Crystal record: AuGeTe4 (C2/m)

The starting structure is a calculated one from the Alexandria database (agm005827544).

Method
PBEsol: plane-wave DFT (our DFT code), gave the structure
HSE06: hybrid DFT (our DFT code), relaxed for itself
MACE-MPA-0: machine-learned potential, relaxed for itself
r2SCAN: meta-GGA DFT (our DFT code), relaxed for itself

Computing times, on virtual CPUs of a shared AMD EPYC server
Method | k-points | One run
PBEsol (our DFT code) | 10×10×10 | 3 min on 1 CPU
r2SCAN (our DFT code) | 10×10×10 | 76 s on 2 CPUs
HSE06 (our DFT code) | 8×8×8 | 70 s on 12 CPUs
MACE-MPA-0 | n/a | under 1 s on 1 CPU
One run is the wall time to compute the 6-atom cell from scratch, at fixed geometry with those k-points, plus any analysis of its bands, orbitals and charges, which differs between methods.

HSE06 tends to make a metal's bands too wide and its moments too large, so a GGA is often nearer to measurement. The density of states is a broadened average over interpolated bands, and can be 20% or more from the value at the Fermi level itself. The k-mesh alone can make changes of about 3% in the density of states, so its trend here is hardly resolved.

Structure
The crystal is monoclinic (C2/m). Its primitive cell in extended XYZ format, in Å:
6
Lattice="0 0 4.1751 -5.2927 3.5426 -2.0875 -5.2269 -3.5424 -2.0875" pbc="T T T"
Ge -5.26 0 0
Te -3.739 1.244 2.088
Te -6.781 -1.244 -2.088
Te -6.847 2.382 0
Te -3.672 -2.382 0
Au 0 0 0

Properties
Property | PBEsol | HSE06 | MACE-MPA-0 | r2SCAN
Formation energy (eV/atom) | −0.055 | 0.024 | −0.053 | 0.006
Volume per atom (Å³) | 25.93 | 26.97 | 28.22 | 27.04
Bulk modulus (GPa) | 68 | 42 | 27 | n/a
Density of states at E_F (states/eV per atom) | 0.53 | 0.36 | n/a | 0.49
Shear modulus (GPa) | 21 | 17 | 14 | n/a
Debye temperature from elasticity (K) | 181 | 162 | 148 | n/a

It has no band gap in PBEsol, and the states at the Fermi level are mainly Te p. It has none in HSE06 either.

Stability
At 0 K, PBEsol finds no imaginary vibration at the zone centre, though local-orbital rev-vdW-DF2 in the program CP2K finds a vibration that is very soft or unstable.